Relaxed structures: TiTaAl4

In TiTaAl4, every Ta atom was replaced by Nb, Mo or W. Each began in the structure of TiTaAl4, and the atoms and the lattice relaxed within its symmetry.

TiNbAl4 (Amm2), relaxed in r2SCAN (VASP):
{"group": "Amm2", "cell": {"a": 3.964, "b": 3.916, "c": 12.236}, "sites": [["Al", "2a", 0, 0, 0.4985], ["Al", "2b", 0.5, 0, 0.3287], ["Al", "2b", 0.5, 0, 0.6753], ["Al", "2b", 0.5, 0, 0.9978], ["Nb", "2a", 0, 0, 0.1537], ["Ti", "2a", 0, 0, 0.846]]}

TiMoAl4 (Amm2), relaxed in r2SCAN (VASP):
{"group": "Amm2", "cell": {"a": 3.927, "b": 3.861, "c": 12.084}, "sites": [["Al", "2a", 0, 0, 0.5005], ["Al", "2b", 0.5, 0, 0.0014], ["Al", "2b", 0.5, 0, 0.3269], ["Al", "2b", 0.5, 0, 0.6746], ["Mo", "2a", 0, 0, 0.1513], ["Ti", "2a", 0, 0, 0.8452]]}

TiWAl4 (Amm2), relaxed in r2SCAN (VASP):
{"group": "Amm2", "cell": {"a": 4.034, "b": 3.821, "c": 11.88}, "sites": [["Al", "2a", 0, 0, 0.5013], ["Al", "2b", 0.5, 0, 0.0038], ["Al", "2b", 0.5, 0, 0.3271], ["Al", "2b", 0.5, 0, 0.6712], ["Ti", "2a", 0, 0, 0.8403], ["W", "2a", 0, 0, 0.1563]]}
